Relaxed structures: Au2Cu2SnSb

Films of Au2Cu2SnSb with (100) faces were cut to different thicknesses. Each has the bulk's composition, and bare surfaces. Indices refer to the conventional cell of the ordered crystal (I4mm). The in-plane lattice was held at the bulk's, and all atoms relaxed.

Au2Cu2SnSb (I4mm), relaxed in r2SCAN:
{"group": "I4mm", "cell": {"a": 4.211, "c": 12.485}, "sites": [["Au", "2a", 0, 0, 0.1309], ["Au", "2a", 0, 0, 0.8713], ["Cu", "4b", 0, 0.5, 0.0001], ["Sb", "2a", 0, 0, 0.6481], ["Sn", "2a", 0, 0, 0.3494]]}

Au2Cu2SnSb (I4mm), relaxed in r2SCAN+D3(BJ)-ATM+SOC:
{"group": "I4mm", "cell": {"a": 4.168, "c": 12.495}, "sites": [["Au", "2a", 0, 0, 0.1309], ["Au", "2a", 0, 0, 0.8712], ["Cu", "4b", 0, 0.5, 0.5], ["Sb", "2a", 0, 0, 0.6501], ["Sn", "2a", 0, 0, 0.3479]]}

The (100) surface of Au2Cu2SnSb (I4mm), 4.2 Å film, relaxed in r2SCAN:
12
Lattice="12.4866 0 0 0 4.2106 0 0 0 15.0782" pbc="T T F"
Sn 11.064 2.105 4.83
Sb 1.607 2.105 6.086
Au 10.192 0 6.414
Cu 0.265 0 6.584
Cu 11.635 2.105 7.294
Au 2.696 0 7.514
Au 8.939 2.105 7.564
Cu 5.392 0 7.784
Cu 6.508 2.105 8.494
Au 3.949 2.105 8.664
Sb 7.851 0 8.993
Sn 4.821 0 10.248

The (100) surface of Au2Cu2SnSb (I4mm), 4.2 Å film, relaxed in PBEsol:
12
Lattice="12.523 0 0 0 4.1563 0 0 0 15.0782" pbc="T T F"
Sn 11.124 2.078 4.868
Sb 1.625 2.078 6.083
Au 10.215 0 6.466
Cu 0.245 0 6.57
Cu 11.662 2.078 7.332
Au 2.697 0 7.484
Au 8.959 2.078 7.594
Cu 5.4 0 7.746
Cu 6.507 2.078 8.508
Au 3.954 2.078 8.612
Sb 7.887 0 8.995
Sn 4.863 0 10.211

The (100) surface of Au2Cu2SnSb (I4mm), 4.2 Å film, relaxed in r2SCAN+D3(BJ)-ATM+SOC:
12
Lattice="12.4951 0 0 0 4.1684 0 0 0 15.0782" pbc="T T F"
Sn 11.169 2.084 4.753
Au 10.272 0 6.275
Sb 1.531 2.084 6.296
Cu 0.251 0 7.065
Cu 11.548 2.084 7.313
Au 8.962 2.084 7.411
Au 2.714 0 7.667
Cu 5.3 0 7.765
Cu 6.499 2.084 8.013
Sb 7.778 0 8.782
Au 4.025 2.084 8.803
Sn 4.921 0 10.326

The (100) surface of Au2Cu2SnSb (I4mm), 6.2 Å film, relaxed in r2SCAN:
18
Lattice="12.4866 0 0 0 4.2106 0 0 0 17.1563" pbc="T T F"
Sb 1.677 2.105 6.345
Cu 0.071 0 6.465
Sn 10.734 2.105 6.494
Au 4.477 2.105 6.648
Au 7.937 2.105 6.673
Cu 6.237 0 6.834
Au 1.635 0 8.578
Sn 4.249 0 8.578
Sb 8.277 0 8.578
Au 10.958 0 8.578
Cu 0.077 2.105 8.578
Cu 6.188 2.105 8.578
Cu 6.237 0 10.322
Au 4.477 2.105 10.508
Au 7.937 2.105 10.483
Cu 0.071 0 10.691
Sn 10.734 2.105 10.662
Sb 1.677 2.105 10.811

The (100) surface of Au2Cu2SnSb (I4mm), 6.2 Å film, relaxed in PBEsol:
18
Lattice="12.523 0 0 0 4.1563 0 0 0 17.1563" pbc="T T F"
Sb 1.718 2.078 6.402
Cu 0.067 0 6.48
Sn 10.737 2.078 6.516
Au 4.5 2.078 6.659
Au 7.949 2.078 6.695
Cu 6.253 0 6.861
Au 1.632 0 8.578
Sn 4.24 0 8.578
Sb 8.334 0 8.578
Au 10.999 0 8.578
Cu 0.068 2.078 8.578
Cu 6.202 2.078 8.578
Cu 6.253 0 10.295
Au 4.5 2.078 10.498
Au 7.949 2.078 10.461
Sn 10.737 2.078 10.64
Cu 0.067 0 10.676
Sb 1.718 2.078 10.754

The (100) surface of Au2Cu2SnSb (I4mm), 6.2 Å film, relaxed in r2SCAN+D3(BJ)-ATM+SOC:
18
Lattice="12.4951 0 0 0 4.1684 0 0 0 17.1563" pbc="T T F"
Sb 1.718 2.084 6.374
Cu 0.069 0 6.486
Sn 10.708 2.084 6.507
Au 4.495 2.084 6.652
Au 7.928 2.084 6.682
Cu 6.238 0 6.83
Au 1.639 0 8.578
Sn 4.243 0 8.578
Sb 8.3 0 8.578
Au 10.96 0 8.578
Cu 0.068 2.084 8.578
Cu 6.19 2.084 8.578
Cu 6.238 0 10.326
Au 4.495 2.084 10.504
Au 7.928 2.084 10.474
Sn 10.708 2.084 10.649
Cu 0.069 0 10.671
Sb 1.718 2.084 10.782

The (100) surface of Au2Cu2SnSb (I4mm), 8.3 Å film, relaxed in r2SCAN:
24
Lattice="12.4866 0 0 0 4.2106 0 0 0 19.2345" pbc="T T F"
Cu 0.039 0 6.424
Sb 1.646 2.105 6.359
Sn 10.749 2.105 6.388
Au 7.94 2.105 6.606
Au 4.449 2.105 6.729
Cu 6.213 0 6.848
Au 1.65 0 8.501
Au 10.922 0 8.459
Sb 8.197 0 8.578
Cu 6.251 2.105 8.602
Sn 4.315 0 8.716
Cu 0.062 2.105 8.694
Cu 6.306 0 10.541
Sn 10.558 2.105 10.519
Cu 0.008 0 10.632
Sb 1.953 2.105 10.657
Au 7.893 2.105 10.734
Au 4.678 2.105 10.775
Cu 12.456 2.105 12.387
Au 10.693 0 12.506
Au 1.697 0 12.628
Sn 4.506 0 12.847
Cu 6.282 2.105 12.811
Sb 7.889 0 12.876

The (100) surface of Au2Cu2SnSb (I4mm), 8.3 Å film, relaxed in PBEsol:
24
Lattice="12.523 0 0 0 4.1563 0 0 0 19.2345" pbc="T T F"
Cu 0.035 0 6.468
Sb 1.69 2.078 6.468
Sn 10.755 2.078 6.469
Au 7.961 2.078 6.603
Au 4.471 2.078 6.715
Cu 6.232 0 6.846
Au 1.62 0 8.546
Sb 8.268 0 8.538
Au 10.98 0 8.51
Cu 6.265 2.078 8.565
Sn 4.28 0 8.675
Cu 0.057 2.078 8.804
Cu 6.319 0 10.431
Sn 10.542 2.078 10.56
Cu 0.004 0 10.67
Sb 2.007 2.078 10.697
Au 4.718 2.078 10.725
Au 7.881 2.078 10.688
Cu 12.493 2.078 12.389
Au 10.733 0 12.519
Au 1.699 0 12.631
Sn 4.493 0 12.765
Sb 7.951 0 12.766
Cu 6.297 2.078 12.766

The (100) surface of Au2Cu2SnSb (I4mm), 8.3 Å film, relaxed in r2SCAN+D3(BJ)-ATM+SOC:
24
Lattice="12.4951 0 0 0 4.1684 0 0 0 19.2345" pbc="T T F"
Sb 1.691 2.084 6.419
Sn 10.715 2.084 6.436
Cu 0.034 0 6.466
Au 7.924 2.084 6.603
Au 4.48 2.084 6.718
Cu 6.222 0 6.831
Au 1.643 0 8.526
Au 10.932 0 8.493
Sb 8.23 0 8.56
Cu 6.252 2.084 8.596
Sn 4.296 0 8.689
Cu 0.057 2.084 8.744
Cu 6.305 0 10.49
Sn 10.543 2.084 10.545
Cu 0.005 0 10.638
Sb 1.982 2.084 10.675
Au 4.685 2.084 10.741
Au 7.89 2.084 10.709
Cu 12.469 2.084 12.404
Au 10.727 0 12.517
Au 1.677 0 12.632
Sn 4.467 0 12.798
Sb 7.939 0 12.815
Cu 6.281 2.084 12.769
